Relaxed structures: Ta5Ge

In Ta5Ge, a fraction x of the Ge atoms was replaced by Si. Every composition used one cell of 12 atoms with 2 of these sites, and the atoms and the lattice relaxed.

Ta5Ge (P2/m), relaxed in PBEsol:
{"group": "P2/m", "cell": {"a": 4.463, "b": 3.437, "c": 7.063, "beta": 108.33}, "sites": [["Ge", "1e", 0.5, 0.5, 0], ["Ta", "1a", 0, 0, 0], ["Ta", "2m", 0.334, 0, 0.6688], ["Ta", "2n", 0.1626, 0.5, 0.3244]]}

Ta5Ge (started in P2/m), relaxed in r2SCAN:
{"group": "Cmmm", "cell": {"a": 4.492, "b": 13.46, "c": 3.468}, "sites": [["Ge", "2c", 0, 0.5, 0.5], ["Ta", "2a", 0, 0, 0], ["Ta", "4i", 0, 0.3352, 0], ["Ta", "4j", 0, 0.1619, 0.5]]}

Ta5Ge (P2/m), relaxed in HSE06:
{"group": "P2/m", "cell": {"a": 4.504, "b": 3.471, "c": 7.084, "beta": 108.52}, "sites": [["Ge", "1e", 0.5, 0.5, 0], ["Ta", "1a", 0, 0, 0], ["Ta", "2m", 0.3355, 0, 0.6712], ["Ta", "2n", 0.162, 0.5, 0.3237]]}

Ta5Ge (P2/m), relaxed in HSE12s:
{"group": "P2/m", "cell": {"a": 4.498, "b": 3.475, "c": 7.08, "beta": 108.51}, "sites": [["Ge", "1e", 0.5, 0.5, 0], ["Ta", "1a", 0, 0, 0], ["Ta", "2m", 0.3358, 0, 0.6717], ["Ta", "2n", 0.1618, 0.5, 0.3234]]}

Ta10SiGe (C2/m), relaxed in r2SCAN:
{"group": "C2/m", "cell": {"a": 8.938, "b": 6.944, "c": 7.067, "beta": 108.43}, "sites": [["Ge", "2b", 0, 0.5, 0], ["Si", "2a", 0, 0, 0], ["Ta", "4e", 0.25, 0.25, 0], ["Ta", "4i", 0.1689, 0, 0.6774], ["Ta", "4i", 0.1697, 0.5, 0.677], ["Ta", "8j", 0.0817, 0.2481, 0.3268]]}

Ta10SiGe (C2/m), relaxed in HSE06:
{"group": "C2/m", "cell": {"a": 8.965, "b": 6.948, "c": 7.055, "beta": 108.47}, "sites": [["Ge", "2b", 0, 0.5, 0], ["Si", "2a", 0, 0, 0], ["Ta", "4e", 0.25, 0.25, 0], ["Ta", "4i", 0.1689, 0, 0.6774], ["Ta", "4i", 0.1696, 0.5, 0.6771], ["Ta", "8j", 0.0815, 0.2482, 0.3259]]}

Ta10SiGe (C2/m), relaxed in HSE12s:
{"group": "C2/m", "cell": {"a": 8.953, "b": 6.957, "c": 7.049, "beta": 108.45}, "sites": [["Ge", "2b", 0, 0.5, 0], ["Si", "2a", 0, 0, 0], ["Ta", "4e", 0.25, 0.25, 0], ["Ta", "4i", 0.1689, 0, 0.6776], ["Ta", "4i", 0.1695, 0.5, 0.6773], ["Ta", "8j", 0.0814, 0.2482, 0.3253]]}
